Relaxed structures: TaSn3S8

In TaSn3S8, one S atom in 24 (site 3 of 4) was replaced by Cl or As. All runs used one cell of 36 atoms, in which the atoms and the lattice relaxed.

TaSn3S8 (C2/m), relaxed in HSE06+D3(BJ):
{"group": "C2/m", "cell": {"a": 12.94, "b": 3.535, "c": 12.733, "beta": 118.99}, "sites": [["S", "4i", 0.1233, 0, 0.4041], ["S", "4i", 0.1247, 0.5, 0.6409], ["S", "4i", 0.1292, 0.5, 0.1473], ["S", "4i", 0.1294, 0, 0.8992], ["Sn", "2a", 0, 0, 0], ["Sn", "4i", 0.0013, 0.5, 0.7523], ["Ta", "2c", 0, 0, 0.5]]}

Cl substituting for S (site 3 of 4) in TaSn3S8 (C2/m), 1 in 24, relaxed in r2SCAN+D3(BJ):
36
Lattice="6.6751 -5.3947 -0.1851 -6.6751 -5.3947 0.1851 -0.8539 -5.3947 -11.3544" pbc="T T T"
S 3.579 -10.779 -10.371
S -3.096 -12.598 -10.186
S -3.115 -8.991 -10.169
Cl 0.041 -14.386 -9.756
S -0.026 -10.817 -9.773
S -0.026 -7.165 -9.773
Sn 4.127 -8.991 -8.617
Sn -2.343 -10.784 -8.512
Sn -2.343 -7.199 -8.512
S 2.055 -8.991 -7.176
S -4.528 -10.794 -7.06
S -4.528 -7.188 -7.06
S -1.619 -12.598 -6.752
S -1.619 -5.385 -6.752
S -1.597 -8.991 -6.749
Ta 3.033 -7.171 -5.705
Ta -3.672 -8.991 -5.57
Ta -3.642 -5.417 -5.52
S 0.765 -10.796 -4.577
S 0.765 -7.187 -4.577
S 0.768 -3.596 -4.599
S 3.728 -8.991 -4.161
S 3.727 -5.385 -4.157
S -2.948 -7.203 -3.972
Sn 1.449 -8.991 -2.89
Sn 1.44 -5.386 -2.898
Sn -5.235 -7.202 -2.713
S -0.858 -5.356 -1.68
S -0.858 -1.837 -1.68
S -0.823 -8.991 -1.596
S 2.253 -3.596 -1.254
S 2.235 -7.192 -1.234
S -4.441 -5.396 -1.048
Sn -0.042 -7.11 -0.094
Sn -0.042 -0.083 -0.094
Sn 0.009 -3.596 -0.016

Cl substituting for S (site 3 of 4) in TaSn3S8 (C2/m), 1 in 24, relaxed in rVV10:
36
Lattice="6.6433 -5.5091 -0.2965 -6.6433 -5.5091 0.2965 -0.6651 -5.5091 -11.5225" pbc="T T T"
S 3.68 -11.015 -10.66
S -2.963 -12.858 -10.363
S -2.968 -9.182 -10.343
Cl 0.263 -14.691 -9.893
S 0.197 -11.052 -9.92
S 0.197 -7.312 -9.92
Sn 4.235 -9.182 -8.846
Sn -2.212 -11.014 -8.635
Sn -2.212 -7.35 -8.635
S 2.132 -9.182 -7.287
S -4.443 -11.026 -7.05
S -4.443 -7.338 -7.05
S -1.467 -12.853 -6.734
S -1.458 -9.182 -6.741
S -1.467 -5.51 -6.734
Ta 3.158 -7.328 -5.835
Ta -3.535 -9.182 -5.612
Ta -3.486 -5.527 -5.538
S 0.802 -11.021 -4.696
S 0.802 -7.342 -4.696
S 0.802 -3.673 -4.716
S 3.813 -9.182 -4.274
S 3.806 -5.498 -4.274
S -2.837 -7.356 -3.977
Sn 1.453 -9.182 -2.971
Sn 1.451 -5.501 -2.985
Sn -5.192 -7.354 -2.688
S -0.869 -5.465 -1.72
S -0.869 -1.88 -1.72
S -0.843 -9.182 -1.637
S 2.281 -7.347 -1.291
S 2.308 -3.673 -1.316
S -4.362 -5.508 -0.994
Sn -0.04 -7.256 -0.104
Sn -0.04 -0.089 -0.104
Sn 0.034 -3.673 -0.014

Cl substituting for S (site 3 of 4) in TaSn3S8 (C2/m), 1 in 24, relaxed in HSE06+D3(BJ):
36
Lattice="6.4652 -5.3262 -0.2529 -6.4652 -5.3262 0.2529 -0.707 -5.3262 -11.1841" pbc="T T T"
S 3.544 -10.641 -10.274
S -2.922 -12.439 -10.021
S -2.935 -8.877 -10.009
Cl 0.177 -14.203 -9.588
S 0.124 -10.684 -9.607
S 0.124 -7.07 -9.607
Sn 4.088 -8.877 -8.534
Sn -2.174 -10.646 -8.359
Sn -2.174 -7.108 -8.359
S 2.012 -8.877 -7.133
S -4.356 -10.656 -6.945
S -4.356 -7.098 -6.945
S -1.453 -12.44 -6.624
S -1.431 -8.877 -6.616
S -1.453 -5.314 -6.624
Ta 2.985 -7.081 -5.662
Ta -3.499 -8.877 -5.444
Ta -3.48 -5.346 -5.409
S 0.741 -3.551 -4.561
S 0.736 -10.659 -4.54
S 0.736 -7.094 -4.54
S 3.691 -8.877 -4.117
S 3.696 -5.318 -4.109
S -2.769 -7.109 -3.856
Sn 1.427 -8.877 -2.872
Sn 1.421 -5.317 -2.877
Sn -5.044 -7.111 -2.624
S -0.849 -5.284 -1.664
S -0.849 -1.818 -1.664
S -0.816 -8.877 -1.585
S 2.216 -7.103 -1.228
S 2.238 -3.551 -1.247
S -4.249 -5.325 -0.975
Sn -0.035 -7.019 -0.092
Sn -0.035 -0.083 -0.092
Sn 0.023 -3.551 -0.009

As substituting for S (site 3 of 4) in TaSn3S8 (C2/m), 1 in 24, relaxed in r2SCAN+D3(BJ):
36
Lattice="6.7177 -5.3923 -0.1793 -6.7177 -5.3923 0.1793 -0.8635 -5.3923 -11.2531" pbc="T T T"
Sn -0.866 -16.141 -11.227
Sn -0.866 -12.618 -11.227
Sn -0.864 -8.987 -11.249
S 3.48 -10.824 -10.21
S -3.183 -8.987 -10.065
S -3.238 -12.542 -10.031
S -0.067 -10.745 -9.618
S -0.067 -7.229 -9.618
As 0.089 -14.38 -9.523
Sn 4.351 -8.987 -8.67
Sn -2.357 -10.776 -8.464
Sn -2.357 -7.199 -8.464
S 2.192 -8.987 -7.217
S -4.586 -10.791 -7.036
S -4.586 -7.183 -7.036
S -1.611 -12.53 -6.686
S -1.648 -8.987 -6.713
S -1.611 -5.444 -6.686
Ta 3.048 -7.175 -5.678
Ta -3.79 -8.987 -5.56
Ta -3.67 -5.407 -5.499
S 0.785 -10.783 -4.589
S 0.785 -7.191 -4.589
S 0.766 -3.595 -4.545
S 3.748 -8.987 -4.157
S 3.739 -5.371 -4.162
S -2.979 -7.211 -3.982
Sn 1.367 -8.987 -2.848
Sn 1.447 -5.406 -2.831
Sn -5.27 -7.176 -2.652
S -0.879 -8.987 -1.688
S -0.816 -5.416 -1.599
S -0.816 -1.774 -1.599
S 2.289 -7.201 -1.288
S 2.272 -3.595 -1.229
S -4.428 -5.381 -1.109

As substituting for S (site 3 of 4) in TaSn3S8 (C2/m), 1 in 24, relaxed in rVV10:
36
Lattice="6.6674 -5.5166 -0.2659 -6.6674 -5.5166 0.2659 -0.7172 -5.5166 -11.4498" pbc="T T T"
Sn 5.927 -11.006 -11.69
Sn -0.741 -12.899 -11.424
S 3.481 -11.112 -10.493
S -3.186 -12.793 -10.227
S -3.116 -9.194 -10.242
S 0.077 -10.985 -9.788
S 0.077 -7.403 -9.788
As 0.174 -14.711 -9.635
Sn 4.253 -9.194 -8.953
Sn -2.258 -11.004 -8.596
Sn -2.258 -7.385 -8.596
S 2.258 -9.194 -7.312
S -4.497 -11.057 -7.064
S -4.497 -7.331 -7.064
S -1.464 -12.8 -6.769
S -1.514 -9.194 -6.76
S -1.464 -5.589 -6.769
Ta -3.711 -9.194 -5.696
Ta 3.249 -7.347 -5.736
Ta -3.418 -5.525 -5.47
S 0.862 -11.009 -4.738
S 0.862 -7.379 -4.738
S 0.837 -3.678 -4.664
S 3.929 -9.194 -4.274
S 3.825 -5.485 -4.284
S -2.842 -7.387 -4.019
Sn 1.283 -9.194 -2.93
Sn 1.487 -5.545 -2.907
Sn -5.18 -7.328 -2.641
S -0.954 -9.194 -1.722
S -0.834 -5.547 -1.643
S -0.834 -1.809 -1.643
S 2.309 -7.407 -1.339
S 2.308 -3.678 -1.253
S -4.358 -5.465 -1.073
Sn -0.007 -3.678 -0.013

As substituting for S (site 3 of 4) in TaSn3S8 (C2/m), 1 in 24, relaxed in HSE06+D3(BJ):
36
Lattice="6.4925 -5.332 -0.2485 -6.4925 -5.332 0.2485 -0.7141 -5.332 -11.0862" pbc="T T T"
Sn -0.71 -15.957 -11.057
Sn -0.71 -12.48 -11.057
Sn -0.717 -8.887 -11.085
S 3.429 -10.705 -10.128
S -3.063 -12.401 -9.879
S -3.013 -8.887 -9.915
S 0.08 -10.624 -9.463
S 0.08 -7.149 -9.463
As 0.236 -14.219 -9.352
Sn 4.285 -8.887 -8.597
Sn -2.189 -10.655 -8.322
Sn -2.189 -7.118 -8.322
S 2.146 -8.887 -7.162
S -4.397 -10.667 -6.911
S -4.397 -7.106 -6.911
S -1.429 -12.392 -6.554
S -1.475 -8.887 -6.588
S -1.429 -5.381 -6.554
Ta 3.012 -7.081 -5.638
Ta -3.579 -8.887 -5.419
Ta -3.48 -5.36 -5.389
S 0.758 -10.662 -4.557
S 0.758 -7.111 -4.557
S 0.745 -3.555 -4.514
S 3.708 -8.887 -4.115
S 3.707 -5.313 -4.104
S -2.786 -7.129 -3.856
Sn 1.349 -8.887 -2.834
Sn 1.413 -5.344 -2.811
Sn -5.079 -7.098 -2.563
S -0.873 -8.887 -1.669
S -0.818 -5.359 -1.584
S -0.818 -1.75 -1.584
S 2.262 -7.12 -1.284
S 2.242 -3.555 -1.222
S -4.231 -5.321 -1.036
